Cubic NbIr7 from first principles

This crystal was modelled from ZrIr7 (Fm-3m) by replacing Zr by Nb.

How was it computed?
r2SCAN: meta-GGA DFT (our DFT code), gave the structure
PBEsol: plane-wave DFT (our DFT code), relaxed for itself

Computing times, on virtual CPUs of a shared AMD EPYC server
Method | k-points | One run
r2SCAN (our DFT code) | 8×8×8 | 35 s on 1 CPU
PBEsol (our DFT code) | 8×8×8 | 16 s on 1 CPU
r2SCAN+SOC (our DFT code) | 8×8×8 | 56 s on 1 CPU
OFR2 (VASP) | 8×8×8 | not given
HSE06 (our DFT code) | 7×7×7 | 39 s on 8 CPUs
PBEsol+DMFT (w2dynamics) | 12×12×12 | not given
One run is the wall time to compute the 8-atom cell from scratch, at fixed geometry with those k-points, plus any analysis of its bands, orbitals and charges, which differs between methods. DMFT's k-points and times are for primitive cells, which can have fewer atoms, and one run covers its bands and all the iterations of its loop.

The resistivity is only the part that phonons cause in a perfect, ordered crystal, by the Boltzmann equation with harmonic phonons and no thermal expansion. In tests, half of 74 compounds measured 1.1 to 2 times r2SCAN's value, or 1.2 to 2.1 times PBEsol's, in part from their defects. A quarter measured more, carbides often several times as much, and a few about a third less than was computed. Spin-orbit coupling is left out, and can matter with Ir: in tests with Ta, W, Re, Ir and Pt, leaving it out put the resistivity 4 to 36% low.

Where are the atoms?
data_NbIr7
_symmetry_space_group_name_H-M 'Fm-3m'
_symmetry_Int_Tables_number 225
_cell_length_a 7.745
_cell_length_b 7.745
_cell_length_c 7.745
_cell_angle_alpha 90
_cell_angle_beta 90
_cell_angle_gamma 90
loop_
_atom_site_label
_atom_site_fract_x
_atom_site_fract_y
_atom_site_fract_z
Nb1 0 0 0
Ir1 0 0 0.5
Ir2 0 0.25 0.25

What does the calculation predict?
Property | r2SCAN | PBEsol
Formation energy (eV/atom) | −0.287 | −0.267
Volume per atom (Å³) | 14.52 | 14.34
Resistivity from phonons at 300 K (mean over directions), in μΩ cm | 11.5 | 9.9
Bulk modulus (GPa) | n/a | 364

It has no band gap in r2SCAN, and the states at the Fermi level are mainly Ir d. It has none in HSE06 either. Dynamical mean-field theory (PBEsol+DMFT in w2dynamics; U = 3 eV and J = 0.48 eV on Nb d) describes the paramagnet at 600 K. Such results depend on U and J. The paramagnet is a Fermi liquid. It has a mass enhancement of 1.0 and no large unscreened d moment.

What is known of its stability?
At 0 K, r2SCAN finds no imaginary vibration in a supercell of 64 atoms.